Crystal record: Ga2TeS (Ima2)

Ga2TeS was derived from In2TeS (Ima2; itself made from InTe by substitution) by replacing In by Ga.

Method
PBE: plane-wave DFT (VASP), gave the structure
mBJ: DFT with a model potential (VASP), at the PBE geometry

Computing times, on virtual CPUs of a shared server
Method | k-points | One run
PBE (VASP) | 7×7×7 | 5 min on 2 CPUs
mBJ (VASP) | 7×7×7 | 3.2 min on 6 CPUs
One run is the wall time to compute the 8-atom cell from scratch, at fixed geometry with those k-points, plus any analysis of its bands, orbitals and charges, which differs between methods.

A machine-learned potential finds that this structure, once disturbed, distorts and gains at least 18 meV per atom. Spin-orbit coupling is left out of the properties listed below, though the crystal holds Te. The formation energy's elemental references include the S8 molecule.

Structure
{"space_group": "Ima2 (No. 46)", "abc_angstrom": [6.331, 7.633, 8.791], "angles": [90, 90, 90], "sites": [["S", "4b", 0.25, 0.345, 0.3792], ["Ga", "4a", 0, 0, 0.3063], ["Ga", "4a", 0, 0, 0.7415], ["Te", "4b", 0.25, 0.7061, 0.073]]}

Properties
Property | Method and value
Band gap (eV) | PBE gives 0.09, mBJ gives 0.32
Formation energy (eV/atom) | PBE gives −0.332
Volume per atom (Å³) | PBE gives 26.55

The PBE gap is so narrow that the bands may be crossed or inverted. Local-orbital WC in the program SIESTA has no result, as it relaxes the crystal to another structure. The hybrid HSE06@PBE in the program GPAW has no result, as it needs a gap in the underlying bands, and they have none.